In3AlGa2Sb6 (P31m)

This crystal was built from InGaN2 (P3m1; itself made from GaN by substitution) by replacing 33.3% of the Ga by Al in an ordered pattern, then replacing N by Sb.

PBE: plane-wave DFT (VASP), gave the structure
PET-OMat-S: machine-learned potential, relaxed for itself
SCAN: meta-GGA DFT (VASP), relaxed for itself
LDA: plane-wave DFT (Quantum ESPRESSO), relaxed for itself

Computing times, on virtual CPUs of a shared server
Method | k-points | One run
PBE (VASP) | 4×4×4 | not given
LDA (Quantum ESPRESSO) | 4×4×4 | 4.9 min on 8 CPUs
SCAN (VASP) | 4×4×4 | not given
PET-OMat-S | n/a | under 1 s on 1 CPU
One run is the wall time to compute the 12-atom cell from scratch, at fixed geometry with those k-points, plus any analysis of its bands, orbitals and charges, which differs between methods.

Formation energy (eV/atom): PBE gives −0.112, PET-OMat-S gives −0.105, SCAN gives −0.145
Volume per atom (Å³): PBE gives 33.25, PET-OMat-S gives 33.34, SCAN gives 31.80, LDA gives 30.59
Bulk modulus (GPa): PET-OMat-S gives 40
Highest TO phonon at Γ (cm⁻¹): PBE gives 280, PET-OMat-S gives 274

It has no band gap in PBE.

At 0 K, PBE finds no imaginary vibration at the zone centre.

The crystal is trigonal (P31m). Its primitive cell in POSCAR format:
In3AlGa2Sb6
1.0
0 0 -7.4823
6.7954 3.9233 0
0 -7.8466 0
Sb Al Ga In
6 1 2 3
Direct
0.1391 0 0
0.1388 0.3333 0.6667
0.1388 0.6667 0.3333
0.6135 0.3337 0
0.6135 0.6663 0.6663
0.6135 0 0.3337
0.5004 0 0
0.5002 0.3333 0.6667
0.5002 0.6667 0.3333
0.9974 0.3334 0
0.9974 0.6666 0.6666
0.9974 0 0.3334

Al has 4 Sb at 2.70 to 2.75 Å; In has 4 Sb at 2.82 to 2.87 Å; Ga has 4 Sb at 2.70 to 2.75 Å.